Relaxed structures: Mn2O3

One point defect at a time was put into Mn2O3: Mn vacancy (site 1 of 2); Cu interstitial. The perfect cell has 40 atoms. Its lattice was held, and the atoms relaxed.

A neutral Mn vacancy (site 1 of 2) in Mn2O3 (Ia-3), 40-atom cell, spin-polarized, relaxed in PBEsol (Quantum ESPRESSO):
{"group": "R-3", "cell": {"a": 13.262, "c": 8.122}, "sites": [["Mn", "9e", 0, 0.5, 0], ["Mn", "18f", 0.0054, 0.7726, 0.026], ["Mn", "18f", 0.0743, 0.1818, 0.6439], ["O", "18f", 0.0027, 0.7264, 0.2928], ["O", "18f", 0.0279, 0.4946, 0.7716], ["O", "18f", 0.0578, 0.1731, 0.3994], ["O", "18f", 0.0863, 0.9099, 0.8674]]}

A neutral Cu interstitial in Mn2O3 (Ia-3), 40-atom cell, spin-polarized, relaxed in PBEsol (Quantum ESPRESSO):
{"group": "R-3", "cell": {"a": 13.262, "c": 8.122}, "sites": [["Cu", "3b", 0, 0, 0.5], ["Mn", "3a", 0, 0, 0], ["Mn", "9e", 0, 0.5, 0], ["Mn", "18f", 0.011, 0.7742, 0.0233], ["Mn", "18f", 0.0819, 0.192, 0.65], ["O", "18f", 0.0026, 0.2748, 0.714], ["O", "18f", 0.0269, 0.4903, 0.7641], ["O", "18f", 0.0513, 0.1738, 0.4013], ["O", "18f", 0.0663, 0.1468, 0.8745]]}
